Relaxed structures: K2NaGaI4

The amount of Se in K2NaGaI4 was varied, by putting it in place of one I atom (next to 2 Ga, 3 K and 1 Na) in cells of 32, 16 and 8 atoms. In each cell the atoms and the lattice relaxed.

K2NaGaI4 (P2/m), relaxed in LDA (GPAW):
{"group": "P2/m", "cell": {"a": 8.032, "b": 4.621, "c": 8.092, "beta": 109.21}, "sites": [["Ga", "1g", 0.5, 0, 0.5], ["I", "2m", 0.2402, 0, 0.7271], ["I", "2n", 0.2547, 0.5, 0.2712], ["K", "1a", 0, 0, 0], ["K", "1e", 0.5, 0.5, 0], ["Na", "1f", 0, 0.5, 0.5]]}

K2NaGaI4 (P2/m), relaxed in SCAN+rVV10 (VASP):
{"group": "P2/m", "cell": {"a": 8.264, "b": 4.741, "c": 8.316, "beta": 109.24}, "sites": [["Ga", "1g", 0.5, 0, 0.5], ["I", "2m", 0.2382, 0, 0.7278], ["I", "2n", 0.2517, 0.5, 0.2696], ["K", "1a", 0, 0, 0], ["K", "1e", 0.5, 0.5, 0], ["Na", "1f", 0, 0.5, 0.5]]}

Se substituting for I (next to 2 Ga, 3 K and 1 Na) in K2NaGaI4 (P2/m), 6.25% Se, spin-polarized, relaxed in r2SCAN (our DFT code):
32
Lattice="-5.5057 0 -7.8514 8.2605 9.593 -0.0154 8.2605 -9.593 -0.0154" pbc="T T T"
K -1.349 -2.405 -7.853
K 6.912 -2.392 -7.868
K 2.748 -0.006 -7.856
K 2.748 4.803 -7.856
K 2.789 -9.5 -7.833
K 2.789 -4.89 -7.833
K -1.392 2.398 -7.817
K 6.843 2.398 -7.814
I 4.083 -2.435 -5.756
I 4.083 7.231 -5.756
I 8.229 -4.814 -5.697
I -0.032 0.018 -5.682
I 8.339 0.025 -5.729
I 4.089 2.398 -5.734
I 8.339 4.772 -5.729
Se 4.313 -7.195 -5.508
Ga 5.264 -9.184 -4.207
Ga 5.264 -5.206 -4.207
Na 1.413 2.398 -3.98
Na 9.781 2.398 -3.987
Na 1.358 -2.378 -3.91
Na 9.619 -2.418 -3.926
Ga 5.562 -0.067 -3.883
Ga 5.562 4.864 -3.883
I 6.753 -7.195 -2.284
I 2.793 -4.816 -2.164
I 11.053 0.019 -2.179
I 6.95 -2.415 -2.1
I 2.718 0.023 -2.123
I 6.933 2.398 -2.141
I 2.718 4.774 -2.123
I 6.95 7.212 -2.1

Se substituting for I (next to 2 Ga, 3 K and 1 Na) in K2NaGaI4 (P2/m), 6.25% Se, spin-polarized, relaxed in PBEsol (our DFT code):
32
Lattice="-5.4122 0 -7.7502 8.1237 9.4237 -0.0176 8.1237 -9.4237 -0.0176" pbc="T T T"
K -1.325 -2.364 -7.753
K 6.799 -2.348 -7.771
K 2.756 -9.31 -7.711
K 2.756 -4.826 -7.711
K -1.384 2.356 -7.709
K 6.736 2.356 -7.728
I 4.04 -2.392 -5.654
I 4.04 7.104 -5.654
I 8.073 -4.726 -5.608
I -0.051 0.014 -5.591
I 8.175 0.022 -5.641
I 4.04 2.356 -5.64
I 8.175 4.69 -5.641
Se 4.254 -7.068 -5.449
Ga 5.215 -9.079 -4.146
Ga 5.215 -5.056 -4.146
Na 9.665 2.356 -3.971
Na 9.457 -2.367 -3.871
Na 1.334 -2.345 -3.853
Na 1.378 2.356 -3.909
Ga 5.456 -0.047 -3.847
Ga 5.456 4.759 -3.847
I 6.64 -7.068 -2.268
I 10.885 0.008 -2.165
I 2.761 -4.72 -2.148
I 6.799 -2.419 -2.109
I 2.69 0.018 -2.114
I 6.802 2.356 -2.141
I 2.69 4.694 -2.114
I 6.799 7.131 -2.109
K 8.106 -0.023 -0.024
K 8.106 4.734 -0.024

Se substituting for I (next to 2 Ga, 3 K and 1 Na) in K2NaGaI4 (P2/m), 6.25% Se, spin-polarized, relaxed in HSE06 (our DFT code):
32
Lattice="-5.5489 0 -7.8963 8.3215 9.6615 -0.0128 8.3215 -9.6615 -0.0128" pbc="T T T"
K 2.797 -9.594 -7.89
K 2.797 -4.899 -7.89
K -1.36 -2.42 -7.897
K 6.961 -2.41 -7.909
K 2.764 -0.007 -7.895
K -1.404 2.415 -7.858
K 6.888 2.415 -7.858
K 2.764 4.838 -7.895
I 4.109 -2.455 -5.782
I 8.405 0.032 -5.763
I 4.114 2.415 -5.764
I 8.405 4.799 -5.763
I 4.109 7.286 -5.782
I 8.288 -4.85 -5.721
I -0.034 0.019 -5.709
Se 4.354 -7.246 -5.517
Ga 5.312 -9.246 -4.215
Ga 5.312 -5.246 -4.215
Na 1.428 2.415 -4.015
Na 9.864 2.415 -4.004
Na 1.366 -2.397 -3.932
Na 9.687 -2.433 -3.944
Ga 5.596 -0.058 -3.91
Ga 5.596 4.889 -3.91
I 6.796 -7.246 -2.3
I 2.811 -4.849 -2.172
I 11.132 0.019 -2.185
I 7.004 -2.417 -2.114
I 2.732 0.028 -2.133
I 6.982 2.415 -2.148
I 2.732 4.803 -2.133
I 7.004 7.248 -2.114

Se substituting for I (next to 2 Ga, 3 K and 1 Na) in K2NaGaI4 (P2/m), 12.5% Se, spin-polarized, relaxed in r2SCAN (our DFT code):
16
Lattice="0.0996 -9.5407 0.0239 8.3 -4.8566 0.012 -2.6871 -4.7617 7.8269" pbc="T T T"
K 4.3 -11.927 0.081
K 4.25 -7.27 0.067
K 0.147 -4.854 0.156
I 5.719 -14.391 2.154
I 5.652 -9.61 2.215
Se 1.471 -7.297 2.218
I 1.555 -11.683 2.263
Ga 2.254 -9.099 3.526
Na 6.927 -7.268 3.922
Na -1.283 -7.141 3.905
Ga 2.778 -5.074 3.857
I 0.24 -9.556 5.665
I 4.204 -7.237 5.676
I 0.053 -4.799 5.704
I 4.413 -12.174 5.849
K 5.607 -9.589 7.795

Se substituting for I (next to 2 Ga, 3 K and 1 Na) in K2NaGaI4 (P2/m), 12.5% Se, spin-polarized, relaxed in PBEsol (our DFT code):
16
Lattice="0.0877 -9.3864 0.0408 8.0797 -4.77 0.0155 -2.6269 -4.7015 7.7623" pbc="T T T"
K 4.122 -11.745 0.071
K 0.107 -9.393 0.052
K 4.096 -7.111 0.051
K 0.116 -4.793 0.182
I 5.522 -14.14 2.163
Se 1.453 -7.139 2.191
I 1.529 -11.584 2.298
I 5.31 -9.44 2.283
Ga 2.428 -8.879 3.522
Ga 2.67 -4.907 3.799
Na -1.225 -11.723 3.919
Na -1.19 -7.078 3.88
I 0.242 -9.422 5.609
I 4.027 -7.216 5.581
I 0.028 -4.719 5.63
I 4.272 -12.018 5.803

Se substituting for I (next to 2 Ga, 3 K and 1 Na) in K2NaGaI4 (P2/m), 12.5% Se, spin-polarized, relaxed in HSE06 (our DFT code):
16
Lattice="0.1223 -9.5966 0.0421 8.376 -4.904 0.0299 -2.689 -4.798 7.8788" pbc="T T T"
K 4.353 -12.003 0.11
K 4.308 -7.327 0.088
K 0.141 -4.894 0.148
I 5.794 -14.487 2.201
I 5.736 -9.685 2.243
I 1.598 -11.756 2.31
Se 1.5 -7.341 2.25
Ga 2.286 -9.133 3.581
Na -1.263 -7.177 3.928
Ga 2.831 -5.072 3.914
Na 6.996 -7.339 3.956
I 0.272 -9.628 5.711
I 4.242 -7.337 5.71
I 0.064 -4.833 5.748
I 4.502 -12.297 5.917
K 5.681 -9.683 7.871

Se substituting for I (next to 2 Ga, 3 K and 1 Na) in K2NaGaI4 (P2/m), 25% Se, spin-polarized, relaxed in r2SCAN (our DFT code):
8
Lattice="0 -4.8533 0 -10.4544 0 -1.9188 1.0665 0 -5.8989" pbc="T T T"
Se -7.293 -2.427 -5.915
Ga -6.501 0 -5.785
I -3.574 0 -5.234
K 0.069 0 -4.542
Na -8.419 -2.427 -3.075
I -6.689 0 -2.76
K -4.246 -2.427 -2.264
I -0.898 -2.427 -1.696

Se substituting for I (next to 2 Ga, 3 K and 1 Na) in K2NaGaI4 (P2/m), 25% Se, spin-polarized, relaxed in PBEsol (our DFT code):
8
Lattice="0 -4.8266 0 -10.3685 0 -1.9191 1.0417 0 -5.8122" pbc="T T T"
Se -7.239 -2.413 -5.87
Ga -6.44 0 -5.728
I -3.558 0 -5.182
K 0.049 0 -4.468
Na -8.36 -2.413 -3.072
I -6.608 0 -2.755
K -4.24 -2.413 -2.142
I -0.911 -2.413 -1.708

Se substituting for I (next to 2 Ga, 3 K and 1 Na) in K2NaGaI4 (P2/m), 25% Se, spin-polarized, relaxed in LDA (GPAW):
8
Lattice="0 -4.7304 0 -10.1614 0 -1.8386 1.0416 0 -5.6796" pbc="T T T"
Se -7.145 -2.365 -5.7
Ga -6.302 0 -5.538
I -3.435 0 -5.013
K 0.073 0 -4.396
Na -8.199 -2.365 -2.957
I -6.457 0 -2.635
K -4.115 -2.365 -2.187
I -0.899 -2.365 -1.647

Se substituting for I (next to 2 Ga, 3 K and 1 Na) in K2NaGaI4 (P2/m), 25% Se, spin-polarized, relaxed in HSE06 (our DFT code):
8
Lattice="0 -4.8597 0 -10.5061 0 -1.9227 1.082 0 -5.9667" pbc="T T T"
Se -7.302 -2.43 -5.964
Ga -6.569 0 -5.829
I -3.624 0 -5.293
K 0.006 0 -4.607
Na -8.426 -2.43 -3.084
I -6.673 0 -2.768
K -4.237 -2.43 -2.292
I -0.871 -2.43 -1.722
